Relaxed structures: CuFeOS

In CuFeOS, every S atom was replaced by Se or Te. Each began in the structure of CuFeOS, and the atoms and the lattice relaxed within its symmetry.

CuFeOS (P4/nmm), spin-polarized, unstable to distortion according to a learned potential, relaxed in rev-vdW-DF2 (VASP):
{"group": "P4/nmm", "origin": 2, "cell": {"a": 3.835, "c": 7.579}, "sites": [["Cu", "2b", 0.25, 0.75, 0.5], ["Fe", "2a", 0.25, 0.75, 0], ["O", "2c", 0.25, 0.25, 0.0651], ["S", "2c", 0.25, 0.25, 0.6752]]}

CuFeOSe (P4/nmm), held on the lattice of CuFeOS, spin-polarized, relaxed in rev-vdW-DF2 (VASP):
{"group": "P4/nmm", "origin": 2, "cell": {"a": 3.835, "c": 7.576}, "sites": [["Cu", "2b", 0.25, 0.75, 0.5], ["Fe", "2a", 0.25, 0.75, 0], ["O", "2c", 0.25, 0.25, 0.0831], ["Se", "2c", 0.25, 0.25, 0.6941]]}
